Crystal record: HfWV2O8 (Pmmm)

This crystal was derived from HfWTi2O8 (Pmmm; itself made from TiO2 by substitution) by replacing Ti by V.

How was it computed?
The geometry is from PBEsol (Quantum ESPRESSO, 80 Ry cutoff) under symmetry constraints. Values from the machine-learned potential MACE-MPA-0 and PBE (VASP) follow a separate relaxation.

Computing times, on virtual CPUs of a shared server
Method | k-points | One run
PBEsol (Quantum ESPRESSO) | 10×5×5 | 3.7 min on 16 CPUs
PBE (VASP) | 10×5×5 | not given
MACE-MPA-0 | n/a | under 1 s on 1 CPU
One run is the wall time to compute the 12-atom cell from scratch, at fixed geometry with those k-points, plus any analysis of its bands, orbitals and charges, which differs between methods.

The density of states is a broadened average over interpolated bands, and can be 20% or more from the value at the Fermi level itself. PBEsol often misses the gap of magnetic compounds like this one. The spins were started parallel, and another order may lie lower.

Where are the atoms?
The crystal is orthorhombic (Pmmm). Its primitive cell in POSCAR format:
HfWV2O8
1.0
2.9851 0 0
0 0 -6.6761
0 6.5405 0
O V Hf W
8 2 1 1
Direct
0.5 0 0.2937
0 0.3054 0.5
0 0.6946 0.5
0.5 0 0.7063
0.5 0.5 0.7923
0 0.8011 0
0 0.1989 0
0.5 0.5 0.2077
0.5 0 0
0 0.5 0
0 0 0.5
0.5 0.5 0.5

What is known of its stability?
At 0 K, MACE-MPA-0 finds it unstable, with imaginary vibration at the zone centre (down to 148i cm⁻¹).

What does the calculation predict?
Formation energy (eV/atom): PBEsol gives −2.524, PBE gives −2.448
Spin moment per atom (μB): PBEsol gives 0.28, PBE gives 0.28
Volume per atom (Å³): PBEsol gives 10.86, MACE-MPA-0 gives 11.69, PBE gives 11.28
Density of states within 0.4 eV of E_F (states/eV per atom): PBEsol gives 0.49, PBE gives 0.50

It has no band gap in PBEsol, and the states at the Fermi level are mainly V d. Local-orbital PBE in the program CP2K has no result, as it didn't converge within the allowed steps.